Crystal record: CsRbNa2Cu2P2 (Pm)

This crystal was derived from CsNaCuP (P21/m) by replacing 50% of the Cs by Rb in an ordered pattern.

PBEsol: plane-wave DFT (GPAW), gave the structure
G0W0@HSE06: many-body GW (VASP), at the PBEsol geometry
MACE-MPA-0: machine-learned potential, relaxed for itself

Computing times, on virtual CPUs of a shared AMD EPYC server
Method | k-points | One run
PBEsol (GPAW) | 4×5×4 | 2.5 min on 2 CPUs
r2SCAN (GPAW) | 4×5×4 | 3 min on 8 CPUs
DD-RSH-CAM (VASP) | 2×3×3 | not given
HSE06 (VASP) | 3×3×3 | not given
G0W0@HSE06 (VASP) | 2×3×2 | not given
evGW0@r2SCAN (VASP) | 2×2×2 | not given
MACE-MPA-0 | n/a | under 1 s on 1 CPU
One run is the wall time to compute the 8-atom cell from scratch, at fixed geometry with those k-points, plus any analysis of its bands, orbitals and charges, which differs between methods. One run of DD-RSH-CAM (VASP) leaves out the run for its permittivity. Semilocal runs correct the energies, forces and stresses of HSE06 (VASP) for a coarse k-mesh, and a single run's time leaves them out.

The G0W0@HSE06 gap is rough, as its basis and k-mesh aren't fully converged. The formation energy's elemental references include orthorhombic P.

Monoclinic, Pm (No. 6), with a = 6.256 Å, b = 5.255 Å, c = 6.566 Å, β = 100.1°
Na 1a (0.568, 0, 0.903), 1b (0.434, 1/2, 0.099)
P 1a (0.252, 0, 0.181), 1b (0.747, 1/2, 0.818)
Cu 2c (0.001, 0.250, 0.999)
Rb 1a (0.784, 0, 0.454)
Cs 1b (0.212, 1/2, 0.547)

At 0 K, PBEsol finds no imaginary vibration at the zone centre. Its PBEsol energy of mixing from CsNaCuP and RbNaCuP in the P21/m structure is +4 meV/atom.

Property | Method and value
Band gap (eV) | PBEsol gives 0.71, G0W0@HSE06 gives 1.63
Formation energy (eV/atom) | PBEsol gives −0.302, MACE-MPA-0 gives −0.318
Volume per atom (Å³) | PBEsol gives 26.57, MACE-MPA-0 gives 28.05
Bulk modulus (GPa) | PBEsol gives 20, MACE-MPA-0 gives 20
Harmonic-mean electron mass (m_e) | PBEsol gives 0.240
Shear modulus (GPa) | PBEsol gives 11, MACE-MPA-0 gives 9

In PBEsol the gap is indirect; the valence edge is mainly Cu d and P p. The self-consistent evGW0@r2SCAN in the program VASP gives a band gap of 1.28 eV.